Relaxed structures: CdTe

Films of CdTe with (11-20) faces were cut to different thicknesses. Each has the bulk's composition, and bare surfaces. The in-plane lattice was held at the bulk's, and all atoms relaxed.

The (11-20) surface of CdTe (P63mc), 6.9 Å film, relaxed in r2SCAN (VASP):
12
Lattice="7.597 0 0 0 8.023 0 0 0 17.5853" pbc="T T F"
Te 4.79 1.506 6.3
Te 0.992 6.517 6.3
Cd 7.403 0.898 6.98
Cd 3.604 7.125 6.98
Cd 3.984 2.584 8.793
Te 1.068 2.663 8.793
Cd 0.185 5.439 8.793
Te 4.867 5.36 8.793
Cd 7.403 0.898 10.606
Cd 3.604 7.125 10.606
Te 4.79 1.506 11.286
Te 0.992 6.517 11.286

The (11-20) surface of CdTe (P63mc), 6.9 Å film, relaxed in optB88-vdW (CP2K):
12
Lattice="7.72 0 0 0 8.1301 0 0 0 17.5853" pbc="T T F"
Te 4.86 1.541 6.241
Te 1 6.589 6.241
Cd 7.527 0.92 6.931
Cd 3.667 7.21 6.931
Cd 4.054 2.589 8.793
Te 1.087 2.703 8.793
Te 4.947 5.427 8.793
Cd 0.194 5.541 8.793
Cd 7.527 0.92 10.655
Cd 3.667 7.21 10.655
Te 4.86 1.541 11.345
Te 1 6.589 11.345

The (11-20) surface of CdTe (P63mc), 9.2 Å film, relaxed in r2SCAN (VASP):
16
Lattice="7.597 0 0 0 8.023 0 0 0 19.878" pbc="T T F"
Te 4.779 1.452 6.249
Te 0.981 6.571 6.249
Cd 7.358 0.888 7.082
Cd 3.559 7.135 7.082
Cd 3.917 2.632 8.644
Cd 0.119 5.391 8.644
Te 1.039 2.672 8.836
Te 4.838 5.351 8.836
Te 4.838 1.34 11.042
Te 1.039 6.683 11.042
Cd 0.119 1.379 11.234
Cd 3.917 6.644 11.234
Cd 3.559 3.123 12.796
Cd 7.358 4.9 12.796
Te 0.981 2.56 13.629
Te 4.779 5.463 13.629

The (11-20) surface of CdTe (P63mc), 9.2 Å film, relaxed in optB88-vdW (CP2K):
16
Lattice="7.72 0 0 0 8.1301 0 0 0 19.878" pbc="T T F"
Te 4.852 1.481 6.172
Te 0.992 6.65 6.172
Cd 7.475 0.905 7.038
Cd 3.615 7.225 7.038
Cd 3.984 2.66 8.614
Cd 0.124 5.47 8.614
Te 1.06 2.709 8.829
Te 4.92 5.421 8.829
Te 4.92 1.356 11.049
Te 1.06 6.774 11.049
Cd 0.124 1.405 11.264
Cd 3.984 6.725 11.264
Cd 3.615 3.16 12.84
Cd 7.475 4.97 12.84
Te 0.992 2.585 13.706
Te 4.852 5.546 13.706

The (11-20) surface of CdTe (P63mc), 11.5 Å film, relaxed in r2SCAN (VASP):
20
Lattice="7.597 0 0 0 8.023 0 0 0 22.1707" pbc="T T F"
Te 4.747 1.474 6.268
Te 0.948 6.549 6.268
Cd 7.33 0.88 7.044
Cd 3.531 7.143 7.044
Cd 3.902 2.623 8.695
Cd 0.104 5.4 8.695
Te 1.029 2.683 8.763
Te 4.827 5.34 8.763
Te 4.826 1.35 11.085
Cd 0.093 1.353 11.085
Te 1.027 6.673 11.085
Cd 3.892 6.67 11.085
Te 1.029 2.683 13.407
Te 4.827 5.34 13.407
Cd 3.902 2.623 13.476
Cd 0.104 5.4 13.476
Cd 7.33 0.88 15.127
Cd 3.531 7.143 15.127
Te 4.747 1.474 15.902
Te 0.948 6.549 15.902

The (11-20) surface of CdTe (P63mc), 11.5 Å film, relaxed in optB88-vdW (CP2K):
20
Lattice="7.72 0 0 0 8.1301 0 0 0 22.1707" pbc="T T F"
Te 4.813 1.508 6.177
Te 0.953 6.622 6.177
Cd 7.446 0.897 6.968
Cd 3.586 7.233 6.968
Cd 3.968 2.646 8.66
Te 1.049 2.723 8.728
Te 4.909 5.407 8.728
Cd 0.109 5.485 8.66
Cd 0.1 1.379 11.085
Te 4.911 1.364 11.085
Te 1.051 6.766 11.085
Cd 3.96 6.751 11.085
Te 1.049 2.723 13.443
Te 4.909 5.407 13.443
Cd 3.968 2.646 13.51
Cd 0.109 5.485 13.51
Cd 7.446 0.897 15.203
Cd 3.586 7.233 15.203
Te 4.813 1.508 15.993
Te 0.953 6.622 15.993

The (11-20) surface of CdTe (P63mc), 13.8 Å film, relaxed in r2SCAN (VASP):
24
Lattice="7.597 0 0 0 8.023 0 0 0 24.4633" pbc="T T F"
Te 4.741 1.459 6.236
Te 0.942 6.564 6.236
Cd 7.322 0.889 7.046
Cd 3.523 7.134 7.046
Cd 3.881 2.638 8.637
Cd 0.083 5.385 8.637
Te 1.011 2.679 8.786
Te 4.81 5.344 8.786
Te 4.815 1.342 11.02
Te 1.016 6.681 11.02
Cd 0.072 1.346 11.128
Cd 3.87 6.677 11.128
Cd 3.87 2.665 13.335
Cd 0.072 5.358 13.335
Te 1.016 2.669 13.443
Te 4.815 5.354 13.443
Te 4.81 1.332 15.678
Te 1.011 6.691 15.678
Cd 0.083 1.374 15.826
Cd 3.881 6.649 15.826
Cd 3.523 3.123 17.418
Cd 7.322 4.9 17.418
Te 0.942 2.553 18.227
Te 4.741 5.47 18.227

The (11-20) surface of CdTe (P63mc), 13.8 Å film, relaxed in PBEsol (GPAW):
24
Lattice="7.4934 0 0 0 7.9138 0 0 0 24.4633" pbc="T T F"
Te 4.679 1.44 6.312
Te 0.933 6.474 6.312
Cd 7.23 0.88 7.122
Cd 3.483 7.034 7.122
Cd 3.823 2.589 8.69
Cd 0.076 5.325 8.69
Te 0.997 2.655 8.838
Te 4.744 5.259 8.838
Te 4.747 1.324 11.04
Te 1 6.59 11.04
Cd 0.067 1.326 11.139
Cd 3.814 6.588 11.139
Cd 3.814 2.631 13.324
Cd 0.067 5.283 13.324
Te 1 2.633 13.423
Te 4.747 5.28 13.423
Te 4.744 1.302 15.625
Te 0.997 6.611 15.625
Cd 0.076 1.368 15.774
Cd 3.823 6.546 15.774
Cd 3.483 3.077 17.341
Cd 7.23 4.837 17.341
Te 0.933 2.517 18.151
Te 4.679 5.397 18.151

The (11-20) surface of CdTe (P63mc), 13.8 Å film, relaxed in optB88-vdW (CP2K):
24
Lattice="7.72 0 0 0 8.1301 0 0 0 24.4633" pbc="T T F"
Te 4.812 1.491 6.118
Te 0.952 6.639 6.118
Cd 7.443 0.908 6.949
Cd 3.583 7.222 6.949
Cd 3.941 2.667 8.568
Cd 0.081 5.463 8.568
Te 1.027 2.714 8.745
Te 4.887 5.417 8.745
Te 4.898 1.359 10.989
Te 1.038 6.772 10.989
Cd 0.074 1.368 11.13
Cd 3.934 6.762 11.13
Cd 3.934 2.697 13.333
Cd 0.074 5.433 13.333
Te 1.038 2.707 13.474
Te 4.898 5.424 13.474
Te 4.887 1.351 15.719
Te 1.027 6.779 15.719
Cd 0.081 1.398 15.896
Cd 3.941 6.732 15.896
Cd 3.583 3.157 17.514
Cd 7.443 4.973 17.514
Te 0.952 2.574 18.345
Te 4.812 5.556 18.345
